Computed properties of Ba2Mn4Pb3Ge (Amm2)

This crystal was modelled from BaMn2Ge2 (I4/mmm) by replacing 75% of the Ge by Pb in an ordered pattern.

PBEsol: plane-wave DFT, gave the structure
HSE06: hybrid DFT, relaxed for itself
MACE-MPA-0: machine-learned potential, relaxed for itself

Computing times, on virtual CPUs of a shared AMD EPYC server
Method | k-points | One run
PBEsol | 6×6×6 | 4.8 min on 1 CPU
r2SCAN | 6×6×6 | 2.8 min on 2 CPUs
HSE06 | 6×6×6 | 3.6 min on 16 CPUs
MACE-MPA-0 | n/a | under 1 s on 1 CPU
PBEsol+DMFT (w2dynamics) | 6×6×6 | not given
One run is the wall time to compute the 10-atom cell from scratch, at fixed geometry with those k-points, plus any analysis of its bands, orbitals and charges, which differs between methods. DMFT's k-points and times are for primitive cells, which can have fewer atoms, and one run covers its bands and all the iterations of its loop.

The formation energy's elemental references include antiferromagnetic fcc Mn. HSE06 tends to make a metal's bands too wide and its moments too large, so a GGA is often nearer to measurement. Bulk Ba2Mn4Pb3Ge was computed with parallel spins. At its relaxed geometry under PBEsol, the lower of two antiparallel starts ends about 140 meV per magnetic atom lower, so the moment, gap and stability given are not the ground state's.

The crystal is orthorhombic (Amm2). Its primitive cell in extended XYZ format, in Å:
10
Lattice="4.616 4.616 0 4.613 -4.613 0 -2.308 -2.308 -5.8721" pbc="T T T"
Mn 2.05 -0.011 -3.007
Mn 2.563 -4.602 -3.007
Mn 0.011 -2.05 -3.007
Mn 4.602 -2.563 -3.007
Pb 2.308 2.308 -1.574
Pb 2.306 -2.306 -1.551
Pb 4.614 0.001 -4.038
Ge 0 0 -4.406
Ba 2.308 2.308 -5.779
Ba 2.306 -2.306 -5.856

At 0 K, PBEsol finds no imaginary vibration at the zone centre. In PBEsol it is unstable against its elements.

Property | Method and value
Formation energy (eV/atom) | PBEsol gives 0.042, HSE06 gives −0.331, MACE-MPA-0 gives −0.025
Spin moment per atom (μB) | PBEsol gives 1.41, HSE06 gives 1.77
Volume per atom (Å³) | PBEsol gives 25.01, HSE06 gives 27.90, MACE-MPA-0 gives 26.35
Bulk modulus (GPa) | PBEsol gives 46, MACE-MPA-0 gives 41

It has no band gap in PBEsol. It has none in HSE06 either. Dynamical mean-field theory (PBEsol+DMFT in w2dynamics; U = 6 eV and J = 0.76 eV on Mn d) describes the paramagnet at 600 K. Such results depend on U and J. The paramagnet is a bad metal, in which d electrons of Mn scatter too strongly to form quasiparticles, so it has no mass enhancement. It has unscreened d moments of up to 3.6 μB.